Relaxed structures: KRhSe2

In KRhSe2, a fraction x of the Se atoms was replaced by S. Every composition used one cell of 8 atoms with 4 of these sites, and the atoms and the lattice relaxed.

KRhSe2 (C2/m), relaxed in HSE06 (our DFT code):
{"group": "C2/m", "cell": {"a": 6.608, "b": 3.816, "c": 7.281, "beta": 90.0}, "sites": [["K", "2a", 0, 0, 0], ["Rh", "2c", 0, 0, 0.5], ["Se", "4i", 0.1666, 0.5, 0.6672]]}

KRhSe2 (started in C2/m), relaxed in PBEsol (our DFT code):
{"group": "P-3m1", "cell": {"a": 3.82, "c": 7.142}, "sites": [["K", "1a", 0, 0, 0], ["Rh", "1b", 0, 0, 0.5], ["Se", "2d", "1/3", "2/3", 0.3336]]}

KRhSe2 (started in C2/m), relaxed in r2SCAN (our DFT code):
{"group": "P-3m1", "cell": {"a": 3.833, "c": 7.262}, "sites": [["K", "1a", 0, 0, 0], ["Rh", "1b", 0, 0, 0.5], ["Se", "2d", "1/3", "2/3", 0.3306]]}

KRhSe2 (C2/m), relaxed in SOGGA (VASP):
{"group": "C2/m", "cell": {"a": 6.595, "b": 3.807, "c": 7.128, "beta": 90.01}, "sites": [["K", "2a", 0, 0, 0], ["Rh", "2c", 0, 0, 0.5], ["Se", "4i", 0.1667, 0.5, 0.6656]]}

K2Rh2Se3S (Cm), relaxed in PBEsol (our DFT code):
{"group": "Cm", "cell": {"a": 15.593, "b": 3.774, "c": 6.536, "beta": 114.74}, "sites": [["K", "2a", 0.0005, 0, 0.0089], ["K", "2a", 0.0059, 0.5, 0.4969], ["Rh", "2a", 0.2468, 0.5, 0.7425], ["Rh", "2a", 0.2485, 0, 0.2531], ["S", "2a", 0.1701, 0, 0.5015], ["Se", "2a", 0.1631, 0.5, 0.9986], ["Se", "2a", 0.3301, 0, 0.9968], ["Se", "2a", 0.3351, 0.5, 0.5016]]}

K2Rh2Se3S (Cm), relaxed in r2SCAN (our DFT code):
{"group": "Cm", "cell": {"a": 15.816, "b": 3.788, "c": 6.559, "beta": 114.46}, "sites": [["K", "2a", 0.0005, 0, 0.009], ["K", "2a", 0.0058, 0.5, 0.4967], ["Rh", "2a", 0.2471, 0.5, 0.7431], ["Rh", "2a", 0.2486, 0, 0.253], ["S", "2a", 0.1683, 0, 0.4996], ["Se", "2a", 0.1618, 0.5, 0.9974], ["Se", "2a", 0.3316, 0, 0.9983], ["Se", "2a", 0.3363, 0.5, 0.5029]]}

KRhSeS (C2/m), relaxed in PBEsol (our DFT code):
{"group": "C2/m", "cell": {"a": 15.398, "b": 3.729, "c": 6.453, "beta": 114.48}, "sites": [["K", "4i", 0.2443, 0.5, 0.7611], ["Rh", "2a", 0, 0, 0], ["Rh", "2d", 0, 0.5, 0.5], ["S", "4i", 0.0767, 0, 0.7446], ["Se", "4i", 0.089, 0.5, 0.2526]]}

KRhSeS (C2/m), relaxed in r2SCAN (our DFT code):
{"group": "C2/m", "cell": {"a": 15.624, "b": 3.744, "c": 6.476, "beta": 114.21}, "sites": [["K", "4i", 0.2444, 0.5, 0.7616], ["Rh", "2a", 0, 0, 0], ["Rh", "2d", 0, 0.5, 0.5], ["S", "4i", 0.0786, 0, 0.7465], ["Se", "4i", 0.0901, 0.5, 0.2536]]}

KRhSeS (C2/m), relaxed in SOGGA (VASP):
{"group": "C2/m", "cell": {"a": 15.363, "b": 3.716, "c": 6.43, "beta": 114.44}, "sites": [["K", "4i", 0.2443, 0.5, 0.7615], ["Rh", "2a", 0, 0, 0], ["Rh", "2d", 0, 0.5, 0.5], ["S", "4i", 0.0762, 0, 0.744], ["Se", "4i", 0.0888, 0.5, 0.2524]]}

K2Rh2SeS3 (Cm), relaxed in PBEsol (our DFT code):
{"group": "Cm", "cell": {"a": 15.282, "b": 3.684, "c": 6.383, "beta": 114.63}, "sites": [["K", "2a", 0.494, 0, 0.5018], ["K", "2a", 0.4994, 0.5, 0.9909], ["Rh", "2a", 0.2514, 0, 0.2472], ["Rh", "2a", 0.2533, 0.5, 0.7579], ["S", "2a", 0.1718, 0.5, 0.0033], ["S", "2a", 0.3306, 0.5, 0.4972], ["S", "2a", 0.3354, 0, 0.0021], ["Se", "2a", 0.1641, 0, 0.4996]]}

K2Rh2SeS3 (Cm), relaxed in r2SCAN (our DFT code):
{"group": "Cm", "cell": {"a": 15.505, "b": 3.699, "c": 6.407, "beta": 114.36}, "sites": [["K", "2a", 0.4941, 0, 0.5022], ["K", "2a", 0.4994, 0.5, 0.9907], ["Rh", "2a", 0.2513, 0, 0.2473], ["Rh", "2a", 0.253, 0.5, 0.7574], ["S", "2a", 0.1701, 0.5, 0.0016], ["S", "2a", 0.3322, 0.5, 0.4987], ["S", "2a", 0.3368, 0, 0.0034], ["Se", "2a", 0.163, 0, 0.4986]]}

KRhS2 (C2/m), relaxed in HSE06 (our DFT code):
{"group": "C2/m", "cell": {"a": 6.306, "b": 3.642, "c": 6.994, "beta": 90.01}, "sites": [["K", "2a", 0, 0, 0], ["Rh", "2c", 0, 0, 0.5], ["S", "4i", 0.1666, 0.5, 0.6656]]}

KRhS2 (started in C2/m), relaxed in PBEsol (our DFT code):
{"group": "P-3m1", "cell": {"a": 3.642, "c": 6.869}, "sites": [["K", "1a", 0, 0, 0], ["Rh", "1b", 0, 0, 0.5], ["S", "2d", "1/3", "2/3", 0.3355]]}

KRhS2 (started in C2/m), relaxed in r2SCAN (our DFT code):
{"group": "P-3m1", "cell": {"a": 3.656, "c": 6.987}, "sites": [["K", "1a", 0, 0, 0], ["Rh", "1b", 0, 0, 0.5], ["S", "2d", "1/3", "2/3", 0.3326]]}
